Relaxed structures: Al4Sb3P

One point defect at a time was put into strained Al4Sb3P: Al vacancy; P-on-Al antisite; Sb interstitial. The perfect cell has 32 atoms. Its lattice was held, and the atoms relaxed.

Al4Sb3P (P-42m), under -1% of biaxial strain in the (001) plane, relaxed in PBEsol (VASP):
{"group": "P-42m", "cell": {"a": 5.929, "c": 6.048}, "sites": [["Al", "4n", 0.2349, 0.2349, 0.7648], ["P", "1a", 0, 0, 0], ["Sb", "1d", 0.5, 0.5, 0], ["Sb", "2f", 0, 0.5, 0.5]]}

A neutral Al vacancy in Al4Sb3P (P-42m), under -1% of biaxial strain in the (001) plane, 32-atom cell, relaxed in PBEsol (VASP):
31
Lattice="-5.9288 -5.9288 6.0485 5.9288 -5.9288 -6.0485 5.9288 -5.9288 6.0485" pbc="T T T"
Sb 4.632 -7.226 -4.695
Sb 1.483 -7.462 -1.513
Sb 7.507 -7.509 -1.497
Sb 4.348 -4.351 -1.497
Al 6.013 -11.768 0.094
Al 8.954 -9.165 0.111
Al 0.09 -5.844 0.094
Al 2.692 -2.903 0.111
Al 2.767 -9.091 0.162
Sb 4.416 -7.442 1.431
P 1.392 -10.466 1.54
P 7.433 -10.404 1.531
P 1.454 -4.424 1.531
Sb 4.409 -13.334 1.553
Sb -1.477 -7.448 1.553
Al 8.855 -11.823 2.905
Al 6.037 -8.931 2.906
Al 2.927 -5.82 2.906
Al 0.035 -3.003 2.905
Al 2.844 -11.701 2.956
Al 0.157 -9.014 2.956
Sb 4.481 -10.336 4.544
Sb 1.522 -7.377 4.544
Sb -1.533 -4.446 4.535
Sb 7.055 -7.1 4.597
Sb 4.757 -4.802 4.597
Al 0.084 -11.774 6.091
Al 2.964 -8.894 6.18
P 1.504 -10.353 7.484
Al 2.798 -11.755 8.962
Al 0.102 -9.06 8.962

A neutral P-on-Al antisite in Al4Sb3P (P-42m), under -1% of biaxial strain in the (001) plane, 32-atom cell, relaxed in PBEsol (VASP):
32
Lattice="-5.9288 -5.9288 6.0485 5.9288 -5.9288 -6.0485 5.9288 -5.9288 6.0485" pbc="T T T"
Sb 4.43 -10.339 -1.522
Sb 1.518 -7.428 -1.522
P 0.038 -11.819 0.004
Al 5.99 -11.762 0.094
Al 2.89 -8.968 0.147
Al 8.825 -9.014 0.112
Al 0.096 -5.868 0.094
Al 2.843 -3.033 0.112
Sb 4.432 -13.344 1.549
P 7.403 -10.393 1.499
Sb -1.487 -7.426 1.549
Sb 4.475 -7.382 1.502
P 1.464 -4.454 1.499
P 1.6 -10.257 1.657
Al 8.822 -11.749 2.913
Al 5.986 -9.027 2.89
Al 2.831 -5.871 2.89
Al 0.109 -3.035 2.913
Al 2.902 -11.719 2.972
Al 0.139 -8.956 2.972
Sb 1.521 -13.353 4.533
Sb -1.496 -10.336 4.533
Sb 7.338 -7.446 4.497
Sb 4.412 -4.52 4.497
Sb 4.483 -10.382 4.572
Sb 1.476 -7.374 4.572
Al 0.096 -11.761 6.114
Al 2.85 -9.007 6.109
P 1.477 -10.38 7.549
Sb 4.437 -7.42 7.486
Al 2.85 -11.75 8.994
Al 0.108 -9.007 8.994

A neutral Sb interstitial in Al4Sb3P (P-42m), under -1% of biaxial strain in the (001) plane, 32-atom cell, spin-polarized, relaxed in PBEsol (VASP):
33
Lattice="-5.9288 -5.9288 6.0485 5.9288 -5.9288 -6.0485 5.9288 -5.9288 6.0485" pbc="T T T"
Sb 4.53 -7.319 -4.572
Sb 7.47 -7.522 -1.635
Sb 4.327 -4.378 -1.635
Sb 4.543 -10.338 -1.444
Sb 1.51 -7.305 -1.444
Al 5.494 -6.355 -0.448
Al 0.105 -11.744 0.02
Al 2.685 -9.163 0.001
Al 6.032 -11.785 0.114
Al 8.748 -9.003 0.137
Al 0.064 -5.817 0.114
Al 2.845 -3.1 0.137
P 1.408 -10.44 1.523
P 7.354 -10.377 1.508
Sb 4.179 -7.669 1.464
P 1.472 -4.494 1.508
Al 8.762 -11.759 2.847
Al 0.09 -3.086 2.847
Al 2.884 -11.764 2.896
Al 0.084 -8.965 2.896
Al 6.019 -8.946 2.904
Al 2.902 -5.83 2.904
Al 6.053 -14.773 3.022
Al -2.925 -5.795 3.022
Sb 4.418 -16.242 4.545
Sb 4.478 -10.385 4.489
Sb -4.394 -7.43 4.545
Sb 1.463 -7.371 4.489
Al 3.035 -8.814 5.991
Sb 4.413 -13.328 7.539
Sb -1.48 -7.435 7.539
Sb 0.44 -11.408 7.888
P 2.228 -9.62 8.038
